Relaxed structures: NiMn

The amount of Zn in NiMn was varied, by putting it in place of one Mn atom in cells of 32, 16 and 8 atoms. In each cell the atoms and the lattice relaxed.

NiMn (Pm-3m), spin-polarized, relaxed in rMS-RPBEl (VASP):
{"group": "Pm-3m", "cell": {"a": 2.921}, "sites": [["Mn", "1a", 0, 0, 0], ["Ni", "1b", 0.5, 0.5, 0.5]]}

Zn substituting for Mn in NiMn (Pm-3m), 6.25% Zn, spin-polarized, relaxed in PBEsol (our DFT code):
{"group": "Fm-3m", "cell": {"a": 11.462}, "sites": [["Mn", "4b", 0, 0, 0.5], ["Mn", "8c", 0.25, 0.25, 0.25], ["Mn", "24d", 0, 0.25, 0.25], ["Mn", "24e", 0, 0, 0.248], ["Ni", "32f", 0.1246, 0.1246, 0.3754], ["Ni", "32f", 0.1264, 0.1264, 0.1264], ["Zn", "4a", 0, 0, 0]]}

Zn substituting for Mn in NiMn (Pm-3m), 12.5% Zn, spin-polarized, relaxed in PBEsol (our DFT code):
{"group": "Pm-3m", "cell": {"a": 5.726}, "sites": [["Mn", "1b", 0.5, 0.5, 0.5], ["Mn", "3c", 0, 0.5, 0.5], ["Mn", "3d", 0, 0, 0.5], ["Ni", "8g", 0.2517, 0.2517, 0.2517], ["Zn", "1a", 0, 0, 0]]}

Zn substituting for Mn in NiMn (Pm-3m), 25% Zn, spin-polarized, relaxed in PBEsol (our DFT code):
{"group": "Im-3m", "cell": {"a": 5.716}, "sites": [["Mn", "6b", 0, 0, 0.5], ["Ni", "8c", 0.25, 0.25, 0.25], ["Zn", "2a", 0, 0, 0]]}

Zn substituting for Mn in NiMn (Pm-3m), 25% Zn, spin-polarized, relaxed in rMS-RPBEl (VASP):
{"group": "Im-3m", "cell": {"a": 5.808}, "sites": [["Mn", "6b", 0, 0, 0.5], ["Ni", "8c", 0.25, 0.25, 0.25], ["Zn", "2a", 0, 0, 0]]}
